Relaxed structures: InGa2Al2Sb5

The amount of Ge in InGa2Al2Sb5 was varied, by putting it in place of one Sb atom (next to 4 Ga) in cells of 30 and 10 atoms. In each cell the atoms and the lattice relaxed.

Ge substituting for Sb (next to 4 Ga) in InGa2Al2Sb5 (R3m), 6.67% Ge, relaxed in PBE (VASP):
30
Lattice="-6.652 3.8436 -0.0149 6.6493 3.839 0.0297 -2.2772 -1.3148 -18.1075" pbc="T T T"
Sb -2.284 1.244 -17.339
Sb 2.148 1.24 -17.327
Sb -0.067 5.082 -17.324
In -2.267 1.244 -14.48
In 2.175 1.256 -14.468
In -0.059 5.098 -14.465
Sb -0.056 -0.032 -13.341
Sb -2.278 3.804 -13.34
Sb 2.153 3.808 -13.325
Ga -0.162 -0.094 -10.631
Ga 2.325 3.745 -10.619
Ga -2.247 3.985 -10.634
Sb -4.47 2.541 -9.925
Sb -0.037 2.542 -9.91
Ge 4.397 2.538 -9.853
Ga 4.419 2.551 -7.355
Ga -4.451 2.552 -7.244
Ga -0.018 2.552 -7.229
Sb -2.239 1.247 -6.387
Sb 2.211 1.277 -6.374
Sb -0.042 5.119 -6.372
Al -2.221 1.275 -3.697
Al 2.217 1.28 -3.684
Al -0.009 5.122 -3.683
Sb -0.005 -0.003 -2.81
Sb -2.226 3.835 -2.811
Sb 2.206 3.837 -2.796
Al 0 0 -0.109
Al -2.219 3.84 -0.112
Al 2.214 3.84 -0.097

Ge substituting for Sb (next to 4 Ga) in InGa2Al2Sb5 (R3m), 20% Ge, relaxed in PBE (VASP):
10
Lattice="2.1931 3.7986 0 -2.1931 3.7986 0 0 -2.5324 18.0834" pbc="T T T"
Sb 0 2.532 0.775
In 0 2.532 3.634
Sb 0 5.065 4.87
Ga 0 5.065 7.592
Ge 0 0 8.188
Ga 0 0 10.684
Sb 0 2.532 11.648
Al 0 2.532 14.341
Sb 0 5.065 15.252
Al 0 5.065 17.954
